Relaxed structures: GeC

Sheets with different numbers of (001) layers were taken from layered GeC, stacked as in the bulk. Each sheet stands free in vacuum, and its atoms and in-plane lattice relaxed.

GeC (P2/m), relaxed in rVV10:
{"group": "P2/m", "cell": {"a": 5.9, "b": 3.343, "c": 6.873, "beta": 112.69}, "sites": [["C", "2m", 0.2643, 0, 0.2304], ["C", "2m", 0.4938, 0, 0.2311], ["Ge", "2n", 0.1216, 0.5, 0.2975], ["Ge", "2n", 0.3033, 0.5, 0.7011]]}

A sheet of GeC (P2/m), 1 layer, relaxed in rVV10:
8
Lattice="3.3432 0 0 0 5.899 0 0 0 16.417" pbc="T T F"
C 0 0.95 6.499
C 0 2.299 6.499
Ge 1.672 3.318 6.934
Ge 1.672 5.829 6.934
Ge 1.672 3.318 9.483
Ge 1.672 5.829 9.483
C 0 0.95 9.918
C 0 2.299 9.918

A sheet of GeC (P2/m), 1 layer, relaxed in r2SCAN+D3(BJ):
8
Lattice="3.2919 0 0 0 5.7919 0 0 0 16.417" pbc="T T F"
C 0 0.922 6.529
C 0 2.267 6.529
Ge 1.646 3.262 6.96
Ge 1.646 5.72 6.96
Ge 1.646 3.262 9.457
Ge 1.646 5.72 9.457
C 0 0.922 9.888
C 0 2.267 9.888

A sheet of GeC (P2/m), 2 layers, relaxed in rVV10:
16
Lattice="3.3447 0 0 0 5.8972 0 0 0 22.7631" pbc="T T F"
C 0 0.877 6.503
C 0 2.228 6.503
Ge 1.672 3.243 6.931
Ge 1.672 5.758 6.928
Ge 1.672 3.249 9.493
Ge 1.672 5.758 9.481
C 0 0.879 9.913
C 0 2.23 9.92
C 0 4.264 12.843
C 0 5.616 12.851
Ge 1.672 0.736 13.282
Ge 1.672 3.245 13.27
Ge 1.672 0.737 15.835
Ge 1.672 3.251 15.832
C 0 4.266 16.26
C 0 5.617 16.26

A sheet of GeC (P2/m), 2 layers, relaxed in r2SCAN+D3(BJ):
16
Lattice="3.293 0 0 0 5.7884 0 0 0 22.7631" pbc="T T F"
C 0 0.867 6.591
C 0 2.214 6.592
Ge 1.647 3.204 7.015
Ge 1.647 5.664 7.013
Ge 1.647 3.209 9.522
Ge 1.647 5.663 9.514
C 0 0.868 9.938
C 0 2.216 9.946
C 0 4.159 12.817
C 0 5.506 12.825
Ge 1.647 0.711 13.25
Ge 1.647 3.165 13.241
Ge 1.647 3.171 15.749
Ge 1.647 0.711 15.75
C 0 4.161 16.172
C 0 5.508 16.172

A sheet of GeC (P2/m), 3 layers, relaxed in rVV10:
24
Lattice="3.342 0 0 0 5.8997 0 0 0 29.1093" pbc="T T F"
C 0 0.8 6.506
C 0 2.15 6.507
Ge 1.671 3.167 6.938
Ge 1.671 5.681 6.935
Ge 1.671 3.174 9.498
Ge 1.671 5.681 9.486
C 0 0.802 9.919
C 0 2.153 9.927
C 0 4.194 12.844
C 0 5.547 12.853
Ge 1.671 0.664 13.283
Ge 1.671 3.174 13.266
Ge 1.671 0.672 15.843
Ge 1.671 3.182 15.826
C 0 4.199 16.256
C 0 5.552 16.266
C 0 1.694 19.182
C 0 3.045 19.19
Ge 1.671 0.673 19.611
Ge 1.671 4.065 19.623
Ge 1.671 0.679 22.171
Ge 1.671 4.065 22.174
C 0 1.696 22.602
C 0 3.046 22.603

A sheet of GeC (P2/m), 3 layers, relaxed in r2SCAN+D3(BJ):
24
Lattice="3.2893 0 0 0 5.7896 0 0 0 29.1093" pbc="T T F"
C 0 0.786 6.633
C 0 2.133 6.633
Ge 1.645 3.125 7.061
Ge 1.645 5.583 7.06
Ge 1.645 3.13 9.566
Ge 1.645 5.582 9.558
C 0 0.788 9.984
C 0 2.135 9.992
C 0 4.105 12.876
C 0 5.454 12.885
Ge 1.645 0.657 13.307
Ge 1.645 3.111 13.296
Ge 1.645 0.663 15.813
Ge 1.645 3.118 15.802
C 0 4.11 16.225
C 0 5.459 16.233
C 0 1.639 19.117
C 0 2.986 19.125
Ge 1.645 0.644 19.543
Ge 1.645 3.982 19.551
Ge 1.645 0.65 22.049
Ge 1.645 3.981 22.049
C 0 1.642 22.476
C 0 2.988 22.476
